Relaxed structures: Na5LiS6

Hydrostatic pressure was applied to Na5LiS6. The atoms and the lattice relaxed at each pressure.

Na5LiS6 (Amm2), relaxed in PBE:
{"group": "Amm2", "cell": {"a": 5.359, "b": 13.079, "c": 7.526}, "sites": [["Li", "2a", 0, 0, 0.676], ["Na", "2b", 0.5, 0, 0.3518], ["Na", "4d", 0, 0.1551, 0.1548], ["Na", "4e", 0.5, 0.1799, 0.826], ["S", "4c", 0.2987, 0, 0.9884], ["S", "8f", 0.2006, 0.1598, 0.5085]]}

Na5LiS6 (Amm2), relaxed in r2SCAN:
{"group": "Amm2", "cell": {"a": 5.336, "b": 12.937, "c": 7.436}, "sites": [["Li", "2a", 0, 0, 0.6785], ["Na", "2b", 0.5, 0, 0.3523], ["Na", "4d", 0, 0.155, 0.1544], ["Na", "4e", 0.5, 0.1802, 0.8257], ["S", "4c", 0.2996, 0, 0.9888], ["S", "8f", 0.2, 0.1603, 0.5078]]}

Na5LiS6 (Amm2), at 0.5 GPa, relaxed in PBE:
{"group": "Amm2", "cell": {"a": 5.327, "b": 13.01, "c": 7.476}, "sites": [["Li", "2a", 0, 0, 0.6778], ["Na", "2b", 0.5, 0, 0.3512], ["Na", "4d", 0, 0.1552, 0.1546], ["Na", "4e", 0.5, 0.1805, 0.8263], ["S", "4c", 0.2977, 0, 0.9875], ["S", "8f", 0.2016, 0.1598, 0.5085]]}

Na5LiS6 (Amm2), at 1 GPa, relaxed in PBE:
{"group": "Amm2", "cell": {"a": 5.298, "b": 12.944, "c": 7.43}, "sites": [["Li", "2a", 0, 0, 0.6791], ["Na", "2b", 0.5, 0, 0.3507], ["Na", "4d", 0, 0.1553, 0.1545], ["Na", "4e", 0.5, 0.1809, 0.8267], ["S", "4c", 0.2968, 0, 0.9868], ["S", "8f", 0.2025, 0.1597, 0.5086]]}

Na5LiS6 (Amm2), at 2 GPa, relaxed in PBE:
{"group": "Amm2", "cell": {"a": 5.248, "b": 12.825, "c": 7.35}, "sites": [["Li", "2a", 0, 0, 0.6806], ["Na", "2b", 0.5, 0, 0.3495], ["Na", "4d", 0, 0.1554, 0.1543], ["Na", "4e", 0.5, 0.1817, 0.8274], ["S", "4c", 0.2952, 0, 0.9856], ["S", "8f", 0.2041, 0.1595, 0.5088]]}

Na5LiS6 (Amm2), at 2 GPa, relaxed in r2SCAN:
{"group": "Amm2", "cell": {"a": 5.243, "b": 12.699, "c": 7.275}, "sites": [["Li", "2a", 0, 0, 0.6818], ["Na", "2b", 0.5, 0, 0.3506], ["Na", "4d", 0, 0.1551, 0.1539], ["Na", "4e", 0.5, 0.1818, 0.8268], ["S", "4c", 0.2969, 0, 0.9866], ["S", "8f", 0.2027, 0.16, 0.5082]]}
